IrCu6Al (P4/mmm)

The starting structure is that of Cu3Al (Fm-3m), with 1/2 of the Al replaced by Ir in one ordered arrangement.

PBE: plane-wave DFT (GPAW), gave the structure
SevenNet-0: machine-learned potential, relaxed for itself
r2SCAN: meta-GGA DFT (VASP), relaxed for itself

Computing times, on virtual CPUs of a shared server
Method | k-points | One run
PBE (GPAW) | 9×9×5 | 2.8 min on 2 CPUs
r2SCAN (VASP) | 9×9×5 | not given
SevenNet-0 | n/a | under 1 s on 1 CPU
One run is the wall time to compute the 8-atom cell from scratch, at fixed geometry with those k-points, plus any analysis of its bands, orbitals and charges, which differs between methods.

The density of states is a broadened average over interpolated bands, and can be 20% or more from the value at the Fermi level itself.

data_IrCu6Al
_symmetry_space_group_name_H-M 'P4/mmm'
_symmetry_Int_Tables_number 123
_cell_length_a 3.752
_cell_length_b 3.752
_cell_length_c 7.157
_cell_angle_alpha 90
_cell_angle_beta 90
_cell_angle_gamma 90
loop_
_atom_site_label
_atom_site_fract_x
_atom_site_fract_y
_atom_site_fract_z
Al1 0.5 0.5 0.5
Cu1 0 0 0.5
Cu2 0 0.5 0.2528
Cu3 0.5 0.5 0
Ir1 0 0 0

Property | Method and value
Formation energy (eV/atom) | PBE gives −0.057, SevenNet-0 gives −0.016
Volume per atom (Å³) | PBE gives 12.59, SevenNet-0 gives 12.52, r2SCAN gives 12.13
Bulk modulus (GPa) | SevenNet-0 gives 141
Density of states at E_F (states/eV per atom) | PBE gives 0.31, r2SCAN gives 0.28

It has no band gap in PBE, and the states at the Fermi level are mainly Ir d and Cu d.

At 0 K, SevenNet-0 finds no imaginary vibration in a supercell of 32 atoms.